Relaxed structures: Hg2Zn3S5

In Hg2Zn3S5, one S atom in 15 (site 2 of 5) was replaced by N, P or As. All runs used one cell of 30 atoms, in which the atoms and the lattice relaxed.

N substituting for S (site 2 of 5) in Hg2Zn3S5 (Cm), 1 in 15, relaxed in r2SCAN:
30
Lattice="0.0003 -6.6952 -0.0001 -5.7984 -3.3474 -0.0001 1.9327 -1.1161 -16.3474" pbc="T T T"
Hg -1.93 -7.812 -16.137
S -3.865 -4.456 -14.099
S -0.006 -4.469 -14.107
S -1.927 -7.814 -13.746
Hg -3.99 -6.627 -12.801
Hg 0.122 -6.621 -12.771
Hg -1.93 -3.49 -12.772
S -3.875 -6.69 -10.315
S 0.008 -6.69 -10.29
S -1.933 -3.357 -10.29
Zn -3.865 -8.913 -9.501
Zn -1.944 -5.587 -9.501
Zn 0.009 -2.237 -9.5
S -3.862 -8.904 -7.205
S -1.951 -5.593 -7.205
S 0.017 -2.242 -7.204
Zn 0.002 -6.694 -6.458
Zn -1.933 -3.35 -6.457
Zn -3.866 -6.695 -6.232
N -3.866 -6.695 -4.282
S 0.001 -6.695 -4.153
S -1.933 -3.349 -4.152
Zn -2.235 -7.635 -3.699
Zn -3.867 -4.814 -3.696
Zn 0.303 -4.288 -3.696
S -2.066 -7.731 -1.275
S -3.87 -4.62 -1.271
S 0.137 -4.386 -1.271
Hg -1.934 -3.348 -0.354
Hg -0.001 -6.694 -0.337

N substituting for S (site 2 of 5) in Hg2Zn3S5 (Cm), 1 in 15, relaxed in PBEsol (doubtful: it relaxed to a cell whose proportions differ from the given one's by over 8%):
30
Lattice="0.0004 -6.6518 0.0006 -5.7608 -3.3255 -0.0005 1.9181 -1.1073 -16.2071" pbc="T T T"
Hg -1.922 -7.758 -16.043
S -3.839 -4.427 -13.967
S -0.005 -4.439 -13.974
S -1.914 -7.764 -13.657
Hg -3.945 -6.595 -12.699
Hg 0.103 -6.589 -12.67
Hg -1.917 -3.446 -12.671
S -3.851 -6.645 -10.232
S 0.007 -6.646 -10.207
S -1.922 -3.334 -10.208
Zn -3.84 -8.855 -9.426
Zn -1.932 -5.55 -9.426
Zn 0.006 -2.221 -9.425
S -3.838 -8.844 -7.14
S -1.94 -5.556 -7.14
S 0.017 -2.227 -7.139
Zn 0.001 -6.65 -6.401
Zn -1.921 -3.327 -6.401
Zn -3.842 -6.651 -6.181
N -3.842 -6.651 -4.237
S 0 -6.65 -4.106
S -1.921 -3.326 -4.105
Zn -2.216 -7.589 -3.667
Zn -3.843 -4.774 -3.665
Zn 0.294 -4.263 -3.664
S -2.038 -7.689 -1.26
S -3.845 -4.571 -1.258
S 0.119 -4.366 -1.258
Hg -0.002 -6.65 -0.302
Hg -1.923 -3.325 -0.317

P substituting for S (site 2 of 5) in Hg2Zn3S5 (Cm), 1 in 15, relaxed in r2SCAN:
30
Lattice="0.0002 -6.7893 0.0016 -5.8798 -3.3944 -0.0016 1.9535 -1.1279 -16.4896" pbc="T T T"
Hg -3.93 -4.522 -16.452
Hg -0.009 -4.52 -16.45
S -1.965 -7.918 -14.22
S -3.918 -4.532 -13.994
S 0.006 -4.525 -13.992
Hg -3.833 -6.839 -12.9
Hg -0.084 -6.84 -12.924
Hg -1.958 -3.297 -12.925
S -3.92 -6.789 -10.405
S -0.009 -6.789 -10.422
S -1.965 -3.387 -10.424
Zn -3.924 -9.057 -9.658
Zn -1.958 -5.652 -9.658
Zn -0.012 -2.256 -9.659
S -3.925 -9.06 -7.348
S -1.955 -5.649 -7.348
S -0.011 -2.257 -7.349
Zn -0.005 -6.788 -6.595
Zn -1.964 -3.391 -6.596
Zn -3.925 -6.786 -6.524
S -0.003 -6.788 -4.256
S -1.962 -3.392 -4.257
P -3.922 -6.788 -4.228
Zn -1.989 -7.904 -3.562
Zn -3.922 -4.553 -3.568
Zn 0.022 -4.511 -3.566
S -1.884 -7.964 -1.19
S -0.082 -4.573 -1.194
S -3.921 -4.432 -1.195
Hg -3.926 -6.785 -0.362

P substituting for S (site 2 of 5) in Hg2Zn3S5 (Cm), 1 in 15, relaxed in PBEsol (doubtful: it relaxed to a cell whose proportions differ from the given one's by over 8%):
30
Lattice="0.001 -6.749 0.0019 -5.8453 -3.3736 -0.0018 1.9412 -1.1205 -16.3333" pbc="T T T"
Hg -0.008 -4.492 -16.325
Hg 1.938 -1.121 -16.325
S -1.953 -7.87 -14.056
S -3.895 -4.504 -13.876
S 0.007 -4.497 -13.875
Hg -3.832 -6.785 -12.788
Hg -0.062 -6.787 -12.812
Hg -1.947 -3.3 -12.813
S -3.898 -6.747 -10.31
S -0.009 -6.747 -10.329
S -1.954 -3.367 -10.331
Zn -3.902 -9.003 -9.574
Zn -1.947 -5.616 -9.574
Zn -0.013 -2.242 -9.576
S -3.901 -9.005 -7.274
S -1.945 -5.616 -7.274
S -0.011 -2.243 -7.275
Zn -3.902 -6.745 -6.469
Zn -0.004 -6.747 -6.53
Zn -1.953 -3.371 -6.532
P -3.898 -6.747 -4.182
S -0.002 -6.748 -4.204
S -1.951 -3.372 -4.206
Zn -1.975 -7.857 -3.528
Zn -3.9 -4.523 -3.534
Zn 0.02 -4.484 -3.532
S -1.889 -7.908 -1.169
S -0.065 -4.537 -1.173
S -3.897 -4.424 -1.175
Hg -3.902 -6.745 -0.288

As substituting for S (site 2 of 5) in Hg2Zn3S5 (Cm), 1 in 15, relaxed in r2SCAN:
30
Lattice="-0.0004 -6.8078 0.0018 -5.8955 -3.4042 -0.0018 1.9578 -1.1304 -16.5256" pbc="T T T"
Hg -3.94 -4.535 -16.429
Hg -0.008 -4.532 -16.427
S -1.975 -7.937 -14.292
S -3.929 -4.547 -13.982
S 0.007 -4.536 -13.98
Hg -0.116 -6.876 -12.963
Hg -1.964 -3.27 -12.965
Hg -3.813 -6.876 -12.927
S -0.012 -6.807 -10.455
S -1.972 -3.394 -10.456
S -3.931 -6.808 -10.427
Zn -3.937 -9.086 -9.698
Zn -1.961 -5.664 -9.698
Zn -0.018 -2.259 -9.7
S -3.937 -9.093 -7.382
S -1.955 -5.66 -7.382
S -0.019 -2.258 -7.384
Zn -3.937 -6.804 -6.604
Zn -0.006 -6.806 -6.629
Zn -1.97 -3.4 -6.631
S -0.003 -6.808 -4.278
S -1.967 -3.401 -4.28
As -3.932 -6.807 -4.226
Zn -1.927 -7.965 -3.522
Zn -0.046 -4.563 -3.528
Zn -3.932 -4.487 -3.53
S -1.863 -8.002 -1.164
S -0.108 -4.602 -1.169
S -3.929 -4.414 -1.171
Hg -3.936 -6.805 -0.471

As substituting for S (site 2 of 5) in Hg2Zn3S5 (Cm), 1 in 15, relaxed in PBEsol (doubtful: it relaxed to a cell whose proportions differ from the given one's by over 8%):
30
Lattice="0.0004 -6.7684 0.0024 -5.8618 -3.3839 -0.0026 1.9435 -1.1223 -16.3676" pbc="T T T"
Hg -3.919 -4.508 -16.312
Hg -0.009 -4.505 -16.308
S -1.966 -7.89 -14.121
S -3.908 -4.519 -13.87
S 0.006 -4.509 -13.867
Hg -0.09 -6.82 -12.85
Hg -1.955 -3.28 -12.853
Hg -3.822 -6.817 -12.815
S -0.013 -6.766 -10.361
S -1.962 -3.374 -10.364
S -3.91 -6.767 -10.333
Zn -3.916 -9.033 -9.615
Zn -1.95 -5.628 -9.614
Zn -0.019 -2.245 -9.616
S -3.915 -9.039 -7.308
S -1.945 -5.626 -7.308
S -0.021 -2.244 -7.31
Zn -3.916 -6.763 -6.55
Zn -0.007 -6.765 -6.564
Zn -1.96 -3.379 -6.567
As -3.91 -6.767 -4.18
S -0.004 -6.768 -4.226
S -1.957 -3.381 -4.229
Zn -1.916 -7.918 -3.487
Zn -3.911 -4.459 -3.496
Zn -0.047 -4.536 -3.494
S -3.906 -4.411 -1.151
S -1.871 -7.944 -1.142
S -0.087 -4.564 -1.149
Hg -3.914 -6.765 -0.362
